Computed properties of Sc3PbS4 (Pm-3m)

Sc3PbS4 was derived from ScS (Fm-3m) by replacing 25% of the Sc by Pb in an ordered pattern.

We optimised the atoms and lattice with plane-wave PBEsol in VASP, keeping the symmetry. For comparison we relaxed it with the machine-learned potential PET-OMAD-S and LDA (Quantum ESPRESSO).

Computing times, on virtual CPUs of a shared server
Method | k-points | One run
PBEsol (VASP) | 8×8×8 | not given
LDA (Quantum ESPRESSO) | 8×8×8 | 2.3 min on 2 CPUs
PET-OMAD-S | n/a | under 1 s on 1 CPU
One run is the wall time to compute the 8-atom cell from scratch, at fixed geometry with those k-points, plus any analysis of its bands, orbitals and charges, which differs between methods.

The density of states is a broadened average over interpolated bands, and can be 20% or more from the value at the Fermi level itself. The formation energy's elemental references include the S8 molecule.

{"space_group": "Pm-3m (No. 221)", "abc_angstrom": [5.371, 5.371, 5.371], "angles": [90, 90, 90], "sites": [["S", "1a", 0, 0, 0], ["S", "3c", 0, 0.5, 0.5], ["Pb", "1b", 0.5, 0.5, 0.5], ["Sc", "3d", 0, 0, 0.5]]}

Property | PBEsol | PET-OMAD-S | LDA
Formation energy (eV/atom) | −1.419 | −1.443 | −1.553
Volume per atom (Å³) | 19.37 | 19.37 | 18.76
Bulk modulus (GPa) | 90 | 89 | 97
Density of states within 0.4 eV of E_F (states/eV per atom) | 0.53 | n/a | 0.51
Shear modulus (GPa) | 48 | 38 | 52
Debye temperature from elasticity (K) | 380 | 340 | 393

It has no band gap in PBEsol, and the states at the Fermi level are mainly Sc d.

At 0 K, PBEsol finds it unstable, with imaginary vibration in a supercell of 32 atoms (down to 37i cm⁻¹), though PBEsol in the program Quantum ESPRESSO finds no imaginary vibration at the zone centre.